Relaxed structures: Pd2CuAl

In Pd2CuAl at 4 GPa, every Al atom was replaced by In, Pb or Bi. Each began in the structure of Pd2CuAl, and the atoms and the lattice relaxed at 4 GPa within its symmetry.

Pd2CuAl (P-6m2), at 4 GPa, relaxed in LDA (SIESTA):
{"group": "P-6m2", "cell": {"a": 2.726, "c": 16.299}, "sites": [["Al", "1a", 0, 0, 0], ["Al", "1b", 0, 0, 0.5], ["Cu", "2i", "2/3", "1/3", 0.118], ["Pd", "2g", 0, 0, 0.2427], ["Pd", "2i", "2/3", "1/3", 0.3822]]}

Pd2CuIn (P-6m2), at 4 GPa, relaxed in r2SCAN (VASP):
{"group": "P-6m2", "cell": {"a": 2.916, "c": 16.879}, "sites": [["Cu", "2i", "2/3", "1/3", 0.1264], ["In", "1a", 0, 0, 0], ["In", "1b", 0, 0, 0.5], ["Pd", "2g", 0, 0, 0.2415], ["Pd", "2i", "2/3", "1/3", 0.3733]]}

Pd2CuIn (P-6m2), at 4 GPa, relaxed in PBEsol (VASP):
{"group": "P-6m2", "cell": {"a": 2.878, "c": 16.873}, "sites": [["Cu", "2i", "2/3", "1/3", 0.1267], ["In", "1a", 0, 0, 0], ["In", "1b", 0, 0, 0.5], ["Pd", "2g", 0, 0, 0.2424], ["Pd", "2i", "2/3", "1/3", 0.373]]}

Pd2CuIn (P-6m2), at 4 GPa, relaxed in LDA (SIESTA):
{"group": "P-6m2", "cell": {"a": 2.842, "c": 16.802}, "sites": [["Cu", "2i", "2/3", "1/3", 0.1266], ["In", "1a", 0, 0, 0], ["In", "1b", 0, 0, 0.5], ["Pd", "2g", 0, 0, 0.2417], ["Pd", "2i", "2/3", "1/3", 0.3717]]}

Pd2CuPb (P-6m2), at 4 GPa, relaxed in r2SCAN (VASP) (doubtful):
{"group": "P-6m2", "cell": {"a": 3.113, "c": 16.27}, "sites": [["Cu", "2i", "2/3", "1/3", 0.1316], ["Pb", "1a", 0, 0, 0], ["Pb", "1b", 0, 0, 0.5], ["Pd", "2g", 0, 0, 0.2404], ["Pd", "2i", "2/3", "1/3", 0.3685]]}

Pd2CuPb (P-6m2), at 4 GPa, relaxed in PBEsol (VASP):
{"group": "P-6m2", "cell": {"a": 3.038, "c": 16.526}, "sites": [["Cu", "2i", "2/3", "1/3", 0.1318], ["Pb", "1a", 0, 0, 0], ["Pb", "1b", 0, 0, 0.5], ["Pd", "2g", 0, 0, 0.2418], ["Pd", "2i", "2/3", "1/3", 0.3685]]}

Pd2CuPb (P-6m2), at 4 GPa, relaxed in LDA (SIESTA):
{"group": "P-6m2", "cell": {"a": 3.01, "c": 16.464}, "sites": [["Cu", "2i", "2/3", "1/3", 0.132], ["Pb", "1a", 0, 0, 0], ["Pb", "1b", 0, 0, 0.5], ["Pd", "2g", 0, 0, 0.2409], ["Pd", "2i", "2/3", "1/3", 0.3663]]}
